Crystal record: CaMg3C6 (Pm)

CaMg3C6 was built from Mg2C3 (Pnnm) by replacing 25% of the Mg by Ca in an ordered pattern.

Method
Structure relaxed by r2SCAN in our DFT code. Also run on that structure: the hybrid HSE06 (VASP) and the hybrid DD-PBE0 (VASP). Relaxed separately: PBEsol (our DFT code).

Computing times, on virtual CPUs of a shared Intel Xeon server
Method | k-points | One run
r2SCAN (our DFT code) | 5×4×7 | 1.9 min on 1 CPU
PBEsol (our DFT code) | 5×4×7 | 53 s on 1 CPU
DD-PBE0 (VASP) | 3×2×4 | not given
HSE06 (VASP) | 3×2×4 | not given
One run is the wall time to compute the 10-atom cell from scratch, at fixed geometry with those k-points, plus any analysis of its bands, orbitals and charges, which differs between methods. One run of DD-PBE0 (VASP) leaves out the run for its permittivity.

The formation energy's elemental references include diamond-cubic C. DD-PBE0 is a dielectric-dependent global hybrid on PBE, whose share of exact exchange is 1/ε∞. By the cell's electronic permittivity in r2SCAN, 1/ε∞ is 18.6%.

Properties
Property | Method and value
Band gap (eV) | r2SCAN gives 1.57, HSE06 gives 2.02, PBEsol gives 1.22, DD-PBE0 gives 2.33
Formation energy (eV/atom) | r2SCAN gives −0.061, PBEsol gives 0.119
Volume per atom (Å³) | r2SCAN gives 13.62, PBEsol gives 13.50
Mean static permittivity | r2SCAN gives 10.9, PBEsol gives 11.5
Bulk modulus (GPa) | PBEsol gives 84
Harmonic-mean electron mass (m_e) | r2SCAN gives 0.578, PBEsol gives 0.571
Harmonic-mean hole mass (m_e) | r2SCAN gives 1.43, PBEsol gives 1.43

In r2SCAN the gap is indirect; the valence edge is mainly C p.

Stability
At 0 K, r2SCAN finds no imaginary vibration at the zone centre. Its r2SCAN energy of mixing from Mg2C3 and Ca2C3 in the Pnnm structure is +24 meV/atom.

Structure
The crystal is monoclinic (Pm). Its primitive cell in fractional coordinates:
a, b, c = 5.412, 6.555, 3.842 Å; α, β, γ = 90°, 90°, 92.14°
C 0.0176 0.9837 0
C 0.4827 0.5095 0.5
C 0.21 0.866 0
C 0.8259 0.1066 0
C 0.7019 0.6093 0.5
C 0.2661 0.4133 0.5
Ca 0.3983 0.2259 0
Mg 0.6095 0.784 0
Mg 0.896 0.2904 0.5
Mg 0.0919 0.7114 0.5

Ca has 7 C at 2.40 to 2.70 Å.